Crystal record: BaPdCdGa2 (P4/nmm)

This crystal was built from SrPdCdGa2 (P4/nmm; itself made from SrAu2Ga2 by substitution) by replacing Sr by Ba.

How was it computed?
PBEsol: plane-wave DFT (GPAW), gave the structure
MACE-MPA-0: machine-learned potential, relaxed for itself

Computing times, on virtual CPUs of a shared server
Method | k-points | One run
PBEsol (GPAW) | 7×7×3 | 2 min on 2 CPUs
rSCAN (VASP) | 7×7×3 | not given
MACE-MPA-0 | n/a | under 1 s on 1 CPU
One run is the wall time to compute the 10-atom cell from scratch, at fixed geometry with those k-points, plus any analysis of its bands, orbitals and charges, which differs between methods.

The density of states is a broadened average over interpolated bands, and can be 20% or more from the value at the Fermi level itself.

Where are the atoms?
The crystal is tetragonal, P4/nmm (No. 129, origin choice 1), with a = 4.533 Å, c = 10.920 Å. Its sites are Ga 2c (1/2, 0, 0.1542), 2b (0, 0, 1/2); Ba 2c (0, 1/2, 0.2618); Pd 2c (1/2, 0, 0.3892); Cd 2a (0, 0, 0).

What does the calculation predict?
Formation energy (eV/atom): PBEsol gives −0.531, MACE-MPA-0 gives −0.523
Volume per atom (Å³): PBEsol gives 22.44, MACE-MPA-0 gives 24.10
Bulk modulus (GPa): MACE-MPA-0 gives 46
Density of states at E_F (states/eV per atom): PBEsol gives 0.65

It has no band gap in PBEsol.

What is known of its stability?
At 0 K, MACE-MPA-0 finds no imaginary vibration in a supercell of 40 atoms.